Relaxed structures: MnNiTi2O6

One point defect at a time was put into MnNiTi2O6: Ti vacancy (3-fold site); Ni-on-Mn antisite; Mn-on-Ni antisite. The perfect cell has 40 atoms. Its lattice was held, and the atoms relaxed.

MnNiTi2O6 (R3), spin-polarized, relaxed in PBE (VASP):
{"group": "R3", "cell": {"a": 5.096, "c": 14.077}, "sites": [["Mn", "3a", 0, 0, 0.3539], ["Ni", "3a", 0, 0, 0.6505], ["O", "9b", 0.0178, 0.372, 0.4194], ["O", "9b", 0.0304, 0.6794, 0.912], ["Ti", "3a", 0, 0, 0.1447], ["Ti", "3a", 0, 0, 0.8566]]}

A neutral Ti vacancy (3-fold site) in MnNiTi2O6 (R3), 40-atom cell, spin-polarized, relaxed in PBE (VASP):
{"group": "R3", "cell": {"a": 10.193, "c": 14.077}, "sites": [["Mn", "3a", 0, 0, 0.6456], ["Mn", "9b", 0.0037, 0.4985, 0.6562], ["Ni", "3a", 0, 0, 0.3384], ["Ni", "9b", 0.0014, 0.4979, 0.35], ["O", "9b", 0.0045, 0.324, 0.5779], ["O", "9b", 0.0067, 0.8231, 0.5772], ["O", "9b", 0.0161, 0.6807, 0.0881], ["O", "9b", 0.0265, 0.2026, 0.0781], ["O", "9b", 0.1593, 0.0121, 0.7554], ["O", "9b", 0.1609, 0.4922, 0.0801], ["O", "9b", 0.1707, 0.1615, 0.2567], ["O", "9b", 0.1713, 0.6775, 0.5844], ["Ti", "3a", 0, 0, 0.8588], ["Ti", "9b", 0.0094, 0.5025, 0.1449], ["Ti", "9b", 0.0259, 0.5189, 0.8555]]}

A neutral Ni-on-Mn antisite in MnNiTi2O6 (R3), 40-atom cell, spin-polarized, relaxed in PBE (VASP):
{"group": "R3", "cell": {"a": 10.193, "c": 14.077}, "sites": [["Mn", "9b", 0.0008, 0.5007, 0.6464], ["Ni", "3a", 0, 0, 0.3493], ["Ni", "3a", 0, 0, 0.6518], ["Ni", "9b", 0.0005, 0.5004, 0.3489], ["O", "9b", 0.009, 0.8261, 0.5817], ["O", "9b", 0.0092, 0.3524, 0.2466], ["O", "9b", 0.0111, 0.8522, 0.2475], ["O", "9b", 0.0148, 0.1753, 0.0878], ["O", "9b", 0.0158, 0.6753, 0.0889], ["O", "9b", 0.1575, 0.0067, 0.7525], ["O", "9b", 0.1603, 0.4845, 0.0878], ["O", "9b", 0.1756, 0.1559, 0.9129], ["Ti", "3a", 0, 0, 0.1429], ["Ti", "3a", 0, 0, 0.8535], ["Ti", "9b", 0, 0.4991, 0.1432], ["Ti", "9b", 0.1673, 0.8313, 0.19]]}

A neutral Mn-on-Ni antisite in MnNiTi2O6 (R3), 40-atom cell, spin-polarized, relaxed in PBE (VASP):
{"group": "R3", "cell": {"a": 10.193, "c": 14.077}, "sites": [["Mn", "3a", 0, 0, 0.3556], ["Mn", "3a", 0, 0, 0.6458], ["Mn", "9b", 0.0006, 0.5008, 0.6452], ["Ni", "9b", 0.0005, 0.5006, 0.3498], ["O", "9b", 0.0086, 0.8229, 0.5802], ["O", "9b", 0.009, 0.3228, 0.5814], ["O", "9b", 0.0101, 0.8518, 0.245], ["O", "9b", 0.0147, 0.1753, 0.0873], ["O", "9b", 0.0155, 0.6744, 0.0875], ["O", "9b", 0.1565, 0.4815, 0.0887], ["O", "9b", 0.1567, 0.0054, 0.7552], ["O", "9b", 0.1757, 0.1557, 0.914], ["Ti", "3a", 0, 0, 0.1422], ["Ti", "3a", 0, 0, 0.8548], ["Ti", "9b", 0.0003, 0.4996, 0.8548], ["Ti", "9b", 0.1677, 0.8319, 0.4783]]}
